ZrNb2Mo3N6 (P3m1)

This crystal was modelled from HfNb2Mo3N6 (P3m1; itself made from MoN by substitution) by replacing Hf by Zr.

Structure relaxed by r2SCAN in the program VASP. Relaxed separately: PBEsol (VASP) and the machine-learned potential PET-OMAD-S.

Computing times, on virtual CPUs of a shared server
Method | k-points | One run
r2SCAN (VASP) | 12×12×2 | not given
r2SCAN (GPAW) | 12×12×2 | 6.9 min on 8 CPUs
PBEsol (VASP) | 12×12×2 | not given
PET-OMAD-S | n/a | under 1 s on 1 CPU
One run is the wall time to compute the 12-atom cell from scratch, at fixed geometry with those k-points, plus any analysis of its bands, orbitals and charges, which differs between methods.

A machine-learned potential finds that this structure, once disturbed, distorts and gains at least 11 meV per atom. The density of states is a broadened average over interpolated bands, and can be 20% or more from the value at the Fermi level itself.

data_ZrNb2Mo3N6
_symmetry_space_group_name_H-M 'P3m1'
_symmetry_Int_Tables_number 156
_cell_length_a 2.915
_cell_length_b 2.915
_cell_length_c 17.345
_cell_angle_alpha 90
_cell_angle_beta 90
_cell_angle_gamma 120
loop_
_atom_site_label
_atom_site_fract_x
_atom_site_fract_y
_atom_site_fract_z
N1 0.6667 0.3333 0.0769
N2 0.3333 0.6667 0.243
N3 0.6667 0.3333 0.4252
N4 0.3333 0.6667 0.5867
N5 0.6667 0.3333 0.7531
N6 0.3333 0.6667 0.9153
Nb1 0 0 0.1623
Nb2 0 0 0.6691
Mo1 0 0 0.9961
Mo2 0 0 0.5035
Mo3 0 0 0.8348
Zr1 0 0 0.3341

Formation energy (eV/atom): r2SCAN gives −0.882, PBEsol gives −0.960, PET-OMAD-S gives −0.932
Volume per atom (Å³): r2SCAN gives 10.63, PBEsol gives 10.41, PET-OMAD-S gives 10.41
Bulk modulus (GPa): PET-OMAD-S gives 304
Density of states within 0.4 eV of E_F (states/eV per atom): r2SCAN gives 0.38, PBEsol gives 0.38

It has no band gap in r2SCAN, and the states at the Fermi level are mainly Mo d and Nb d.

At 0 K, PET-OMAD-S finds it unstable, with imaginary vibration in a supercell of 48 atoms (down to 223i cm⁻¹).